Computed properties of Cu2CdSn (P-6m2)

The starting structure is that of SnCu (P6_3/mmc), with 1/2 of the Sn replaced by Cd in one ordered arrangement.

How was it computed?
We optimised the atoms and lattice with plane-wave PBE in GPAW, keeping the symmetry. For comparison we relaxed it with the machine-learned potential MACE-MPA-0.

Computing times, on virtual CPUs of a shared server
Method | k-points | One run
PBE (GPAW) | 11×11×8 | 98 s on 2 CPUs
MACE-MPA-0 | n/a | under 1 s on 1 CPU
One run is the wall time to compute the 4-atom cell from scratch, at fixed geometry with those k-points, plus any analysis of its bands, orbitals and charges, which differs between methods.

The density of states is a broadened average over interpolated bands, and can be 20% or more from the value at the Fermi level itself. The Fermi velocity is from interpolated bands, which at times puts it 10 to 20% too low.

What does the calculation predict?
Property | Method and value
Formation energy (eV/atom) | PBE gives 0.071, MACE-MPA-0 gives 0.071
Volume per atom (Å³) | PBE gives 19.13, MACE-MPA-0 gives 19.23
Bulk modulus (GPa) | PBE gives 73, MACE-MPA-0 gives 67
Density of states at E_F (states/eV per atom) | PBE gives 0.47
Shear modulus (GPa) | PBE gives 14, MACE-MPA-0 gives 15
Debye temperature from elasticity (K) | PBE gives 168, MACE-MPA-0 gives 177
Highest phonon at Γ (cm⁻¹) | PBE gives 226, MACE-MPA-0 gives 208
Mean Fermi velocity (10⁵ m/s) | PBE gives 9.5

It has no band gap in PBE.

What is known of its stability?
At 0 K, PBE finds no imaginary vibration at the zone centre. In PBE it is unstable against its elements.

Where are the atoms?
The crystal is hexagonal (P-6m2). Its primitive cell in fractional coordinates:
a, b, c = 4.202, 4.202, 5.003 Å; α, β, γ = 90°, 90°, 120°
Cu 0.6667 0.3333 0.7506
Cu 0.6667 0.3333 0.2494
Cd 0.3333 0.6667 0.5
Sn 0 0 0